Computed properties of AuCdSb3 (I4mm)

This crystal was derived from PtZnSb3 (I4mm; itself made from Nb3Au2 by substitution) by replacing Zn by Cd, then replacing Pt by Au.

VASP relaxed the cell in rVV10, with PBE PAW potentials (Cd, Sb, Au), a 450 eV cutoff, Gaussian smearing of 0.1 eV. That geometry also served for r2SCAN (our DFT code).

Computing times, on virtual CPUs of a shared Intel Xeon (Granite Rapids) server
Method | k-points | One run
rVV10 (VASP) | 9×9×9 | not given
r2SCAN (our DFT code) | 9×9×9 | 90 s on 1 CPU
One run is the wall time to compute the 5-atom cell from scratch, at fixed geometry with those k-points, plus any analysis of its bands, orbitals and charges, which differs between methods.

A machine-learned potential finds that this structure, once disturbed, distorts and gains at least 43 meV per atom. The density of states is a broadened average over interpolated bands, and can be 20% or more from the value at the Fermi level itself. The geometry comes from the rVV10 functional, which tends to make lattice constants too large, by up to about 3%.

data_AuCdSb3
_symmetry_space_group_name_H-M 'I4mm'
_symmetry_Int_Tables_number 107
_cell_length_a 4.058
_cell_length_b 4.058
_cell_length_c 16.824
_cell_angle_alpha 90
_cell_angle_beta 90
_cell_angle_gamma 90
loop_
_atom_site_label
_atom_site_fract_x
_atom_site_fract_y
_atom_site_fract_z
Cd1 0 0 0.7889
Sb1 0 0 0.034
Sb2 0 0 0.6067
Sb3 0 0 0.3672
Au1 0 0 0.2032

Method | Formation energy (eV/atom) | Volume per atom (Å³) | Density of states at E_F (states/eV per atom)
rVV10 | 0.117 | 27.71 | 0.51
r2SCAN | n/a | n/a | 0.43

It has no band gap in rVV10, and the states at the Fermi level are mainly Sb p. With 12×12×12 k-points in place of 9×9×9, rVV10 gives a density of states at E_F of 0.46 states/eV per atom.

In rVV10 it is unstable against its elements.